Computed properties of Au3PTe2S2 (Pc)

This crystal was modelled from Ag3PS4 (Pmn21) by replacing 50% of the S by Te in an ordered pattern, then replacing Ag by Au.

Method
The geometry is from PBEsol (VASP, 520 eV cutoff) under symmetry constraints. Single-point runs followed with the hybrid HSE06 (VASP).

Computing times, on virtual CPUs of a shared AMD EPYC server
Method | k-points | One run
PBEsol (VASP) | 3×3×4 | 3.4 min on 4 CPUs
r2SCAN (VASP) | 3×3×4 | 7.5 min on 2 CPUs
MS-B86bl (VASP) | 3×3×4 | 6.9 min on 2 CPUs
PBE0 (VASP) | 2×2×2 | 3.6 min on 16 CPUs
HSE06 (VASP) | 2×2×2 | 4.5 min on 16 CPUs
One run is the wall time to compute the 16-atom cell from scratch, at fixed geometry with those k-points, plus any analysis of its bands, orbitals and charges, which differs between methods.

An atom moved by 1.1 Å as the cell relaxed, so its bonds may not be those that it was built with. Spin-orbit coupling is left out of the properties listed below, though the crystal holds Te. The formation energy's elemental references include orthorhombic P and the S8 molecule.

Structure
The crystal is monoclinic (Pc). Its primitive cell in extended XYZ format, in Å:
16
Lattice="9.0505 0 -0.2154 0 7.0059 0 -0.1953 0 6.4954" pbc="T T T"
P 0.079 1.563 3.422
P 4.702 5.443 0.067
Te 0.058 6.241 2.482
Te 4.486 0.765 5.622
Te 2.245 2.536 2.638
Te 6.672 4.47 5.778
S 0.019 1.733 5.538
S 4.642 5.273 2.183
S 2.871 4.38 5.983
S 7.494 2.626 2.627
Au 7.853 6.783 5.737
Au 3.426 0.223 2.597
Au 1.739 5.472 4.284
Au 2.317 1.426 0.107
Au 6.745 5.58 3.247
Au 6.362 1.534 0.928

Properties
Method | Band gap (eV) | Formation energy (eV/atom) | Volume per atom (Å³) | Harmonic-mean electron mass (m_e)
PBEsol | 0.31 | 0.029 | 25.72 | 0.529
HSE06 | 0.95 | n/a | n/a | n/a

In PBEsol the gap is indirect; the valence edge is mainly Te p and Au d. PBE0 typically makes a semiconductor's gap 0.5 eV too wide. The hybrid PBE0 in the program VASP disagrees on the band gap, giving 1.57 eV. The machine-learned potential PET-OMat-S+D3(BJ) has no result, as it relaxes the parent to another structure.

Stability
In PBEsol it is unstable against its elements.